Relaxed structures: Ti3Nb2CN4

One point defect at a time was put into Ti3Nb2CN4: N vacancy (site 2 of 4); Ti-on-Nb antisite (next to 1 C and 5 N). The perfect cell has 50 atoms. Its lattice was held, and the atoms relaxed.

Ti3Nb2CN4 (I4mm), relaxed in r2SCAN+D3(BJ):
{"group": "I4mm", "cell": {"a": 3.052, "c": 21.528}, "sites": [["C", "2a", 0, 0, 0.5037], ["N", "2a", 0, 0, 0.1031], ["N", "2a", 0, 0, 0.2975], ["N", "2a", 0, 0, 0.6997], ["N", "2a", 0, 0, 0.8959], ["Nb", "2a", 0, 0, 0.0009], ["Nb", "2a", 0, 0, 0.4009], ["Ti", "2a", 0, 0, 0.2006], ["Ti", "2a", 0, 0, 0.6022], ["Ti", "2a", 0, 0, 0.7955]]}

A neutral N vacancy (site 2 of 4) in Ti3Nb2CN4 (I4mm), 50-atom cell, relaxed in r2SCAN:
{"group": "I4", "cell": {"a": 6.851, "c": 21.613}, "sites": [["C", "2a", 0, 0, 0.5035], ["C", "8c", 0.1005, 0.2993, 0.0024], ["N", "2a", 0, 0, 0.1029], ["N", "2a", 0, 0, 0.2975], ["N", "2a", 0, 0, 0.8965], ["N", "8c", 0.101, 0.299, 0.6038], ["N", "8c", 0.1016, 0.2988, 0.7966], ["N", "8c", 0.1024, 0.2998, 0.1997], ["N", "8c", 0.1043, 0.2948, 0.3969], ["Nb", "2a", 0, 0, 0.0012], ["Nb", "2a", 0, 0, 0.4006], ["Nb", "8c", 0.0954, 0.3065, 0.8989], ["Nb", "8c", 0.0996, 0.3015, 0.5023], ["Ti", "2a", 0, 0, 0.2007], ["Ti", "2a", 0, 0, 0.5986], ["Ti", "2a", 0, 0, 0.8006], ["Ti", "8c", 0.1015, 0.3041, 0.2966], ["Ti", "8c", 0.1028, 0.303, 0.1018], ["Ti", "8c", 0.1077, 0.3144, 0.7006]]}

A neutral N vacancy (site 2 of 4) in Ti3Nb2CN4 (I4mm), 50-atom cell, relaxed in PBEsol:
{"group": "I4", "cell": {"a": 6.808, "c": 21.453}, "sites": [["C", "2a", 0, 0, 0.5033], ["C", "8c", 0.1003, 0.2996, 0.0021], ["N", "2a", 0, 0, 0.1027], ["N", "2a", 0, 0, 0.2976], ["N", "2a", 0, 0, 0.8971], ["N", "8c", 0.1012, 0.299, 0.6037], ["N", "8c", 0.1017, 0.2985, 0.7963], ["N", "8c", 0.1027, 0.2997, 0.1998], ["N", "8c", 0.1029, 0.2964, 0.3974], ["Nb", "2a", 0, 0, 0.0016], ["Nb", "2a", 0, 0, 0.3999], ["Nb", "8c", 0.0967, 0.3043, 0.8981], ["Nb", "8c", 0.0999, 0.301, 0.5026], ["Ti", "2a", 0, 0, 0.2006], ["Ti", "2a", 0, 0, 0.5989], ["Ti", "2a", 0, 0, 0.8012], ["Ti", "8c", 0.1016, 0.304, 0.297], ["Ti", "8c", 0.1029, 0.3032, 0.1019], ["Ti", "8c", 0.1079, 0.3152, 0.7004]]}

A neutral N vacancy (site 2 of 4) in Ti3Nb2CN4 (I4mm), 50-atom cell, relaxed in r2SCAN+D3(BJ):
{"group": "I4", "cell": {"a": 6.825, "c": 21.528}, "sites": [["C", "2a", 0, 0, 0.5035], ["C", "8c", 0.1004, 0.2993, 0.0025], ["N", "2a", 0, 0, 0.1029], ["N", "2a", 0, 0, 0.2975], ["N", "2a", 0, 0, 0.8965], ["N", "8c", 0.101, 0.2989, 0.6038], ["N", "8c", 0.1016, 0.2988, 0.7966], ["N", "8c", 0.1023, 0.2998, 0.1997], ["N", "8c", 0.1041, 0.295, 0.3969], ["Nb", "2a", 0, 0, 0.0012], ["Nb", "2a", 0, 0, 0.4006], ["Nb", "8c", 0.0956, 0.3061, 0.8988], ["Nb", "8c", 0.0996, 0.3014, 0.5023], ["Ti", "2a", 0, 0, 0.2007], ["Ti", "2a", 0, 0, 0.5989], ["Ti", "2a", 0, 0, 0.8002], ["Ti", "8c", 0.1013, 0.304, 0.2966], ["Ti", "8c", 0.1024, 0.3029, 0.1018], ["Ti", "8c", 0.1071, 0.3137, 0.7005]]}

A neutral Ti-on-Nb antisite (next to 1 C and 5 N) in Ti3Nb2CN4 (I4mm), 50-atom cell, relaxed in r2SCAN:
{"group": "I4", "cell": {"a": 6.851, "c": 21.613}, "sites": [["C", "2a", 0, 0, 0.7008], ["C", "8c", 0.1001, 0.2998, 0.2032], ["N", "2a", 0, 0, 0.0961], ["N", "2a", 0, 0, 0.3032], ["N", "2a", 0, 0, 0.4984], ["N", "2a", 0, 0, 0.8998], ["N", "8c", 0.0997, 0.2998, 0.9976], ["N", "8c", 0.0998, 0.2918, 0.5964], ["N", "8c", 0.1, 0.2996, 0.8031], ["N", "8c", 0.1, 0.2997, 0.4], ["Nb", "2a", 0, 0, 0.201], ["Nb", "8c", 0.0981, 0.303, 0.1006], ["Nb", "8c", 0.0996, 0.2996, 0.7008], ["Ti", "2a", 0, 0, 0.401], ["Ti", "2a", 0, 0, 0.5982], ["Ti", "2a", 0, 0, 0.8026], ["Ti", "2a", 0, 0, 0.9957], ["Ti", "8c", 0.0982, 0.2988, 0.4965], ["Ti", "8c", 0.0985, 0.2996, 0.9007], ["Ti", "8c", 0.0987, 0.2998, 0.3018]]}

A neutral Ti-on-Nb antisite (next to 1 C and 5 N) in Ti3Nb2CN4 (I4mm), 50-atom cell, relaxed in PBEsol:
{"group": "I4", "cell": {"a": 6.808, "c": 21.453}, "sites": [["C", "2a", 0, 0, 0.7007], ["C", "8c", 0.1, 0.3, 0.2029], ["N", "2a", 0, 0, 0.0966], ["N", "2a", 0, 0, 0.3031], ["N", "2a", 0, 0, 0.4986], ["N", "2a", 0, 0, 0.8999], ["N", "8c", 0.0997, 0.2924, 0.5968], ["N", "8c", 0.0997, 0.2998, 0.9975], ["N", "8c", 0.1, 0.2996, 0.803], ["N", "8c", 0.1, 0.2997, 0.4], ["Nb", "2a", 0, 0, 0.2013], ["Nb", "8c", 0.0988, 0.3028, 0.0997], ["Nb", "8c", 0.0998, 0.2995, 0.7011], ["Ti", "2a", 0, 0, 0.4009], ["Ti", "2a", 0, 0, 0.5983], ["Ti", "2a", 0, 0, 0.8025], ["Ti", "2a", 0, 0, 0.9961], ["Ti", "8c", 0.0988, 0.2989, 0.4968], ["Ti", "8c", 0.099, 0.2999, 0.3021], ["Ti", "8c", 0.0992, 0.2999, 0.9006]]}

A neutral Ti-on-Nb antisite (next to 1 C and 5 N) in Ti3Nb2CN4 (I4mm), 50-atom cell, relaxed in r2SCAN+D3(BJ):
{"group": "I4", "cell": {"a": 6.825, "c": 21.528}, "sites": [["C", "2a", 0, 0, 0.3008], ["C", "8c", 0.1001, 0.2998, 0.8033], ["N", "2a", 0, 0, 0.0985], ["N", "2a", 0, 0, 0.4998], ["N", "2a", 0, 0, 0.6961], ["N", "2a", 0, 0, 0.9032], ["N", "8c", 0.0997, 0.2997, 0.5976], ["N", "8c", 0.1, 0.2996, 0.4031], ["N", "8c", 0.1, 0.2916, 0.1963], ["N", "8c", 0.1001, 0.2997, 0], ["Nb", "2a", 0, 0, 0.8009], ["Nb", "8c", 0.098, 0.3033, 0.7005], ["Nb", "8c", 0.0996, 0.2997, 0.3008], ["Ti", "2a", 0, 0, 0.001], ["Ti", "2a", 0, 0, 0.1983], ["Ti", "2a", 0, 0, 0.4025], ["Ti", "2a", 0, 0, 0.5958], ["Ti", "8c", 0.0983, 0.2988, 0.0965], ["Ti", "8c", 0.0988, 0.2998, 0.9019], ["Ti", "8c", 0.0988, 0.2998, 0.5007]]}
